Relaxed structures: Pt3Te4

Films of Pt3Te4 with (10-11) faces were cut to different thicknesses. Each has the bulk's composition, and bare surfaces. The in-plane lattice was held at the bulk's, and all atoms relaxed.

Pt3Te4 (R-3m), relaxed in PBE:
{"group": "R-3m", "cell": {"a": 4.045, "c": 36.618}, "sites": [["Pt", "3b", 0, 0, 0.5], ["Pt", "6c", 0, 0, 0.3534], ["Te", "6c", 0, 0, 0.0533], ["Te", "6c", 0, 0, 0.2044]]}

The (10-11) surface of Pt3Te4 (R-3m), 3.5 Å film, relaxed in PBE:
7
Lattice="12.4267 0.0801 0 -0.684 3.9866 0 0 0 16.0653" pbc="T T F"
Te 1.964 0.337 7.21
Te 7.327 1.257 7.234
Pt 5.523 2.999 8.033
Pt 10.713 3.89 7.989
Pt 0.332 2.109 8.077
Te 4.402 0.755 8.831
Te 9.765 1.675 8.856

The (10-11) surface of Pt3Te4 (R-3m), 6.9 Å film, relaxed in PBE:
14
Lattice="12.4267 0.0801 0 -0.684 3.9866 0 0 0 19.5164" pbc="T T F"
Te 6.792 1.165 6.737
Te 1.354 0.232 7.336
Pt 5.305 2.962 8.032
Te 9.23 1.584 8.507
Pt 10.523 3.857 8.536
Pt 0.268 2.098 8.746
Te 4.257 0.73 9.002
Te 6.775 3.214 10.514
Pt 10.764 1.847 10.77
Pt 0.509 0.087 10.98
Te 1.801 2.361 11.01
Pt 5.726 0.982 11.484
Te 9.678 3.712 12.181
Te 4.24 2.779 12.779

The (10-11) surface of Pt3Te4 (R-3m), 10.4 Å film, relaxed in PBE:
21
Lattice="12.4267 0.0801 0 -0.684 3.9866 0 0 0 22.9675" pbc="T T F"
Te 2.139 0.367 6.649
Te 7.212 1.237 6.857
Pt 0.708 2.173 7.851
Pt 5.563 3.006 7.909
Pt 11.264 3.984 8.623
Te 4.362 0.748 8.68
Te 10.068 1.727 9.213
Te 1.388 2.29 10.369
Te 6.526 3.172 10.424
Pt 0.317 0.054 11.215
Pt 5.509 0.945 11.484
Pt 10.701 1.836 11.752
Te 3.808 2.705 12.544
Te 8.946 3.587 12.598
Te 0.95 0.163 13.755
Te 6.656 1.142 14.287
Pt 11.496 1.972 14.345
Pt 4.77 2.87 15.059
Pt 9.626 3.703 15.117
Te 3.806 0.653 16.111
Te 8.879 1.523 16.319
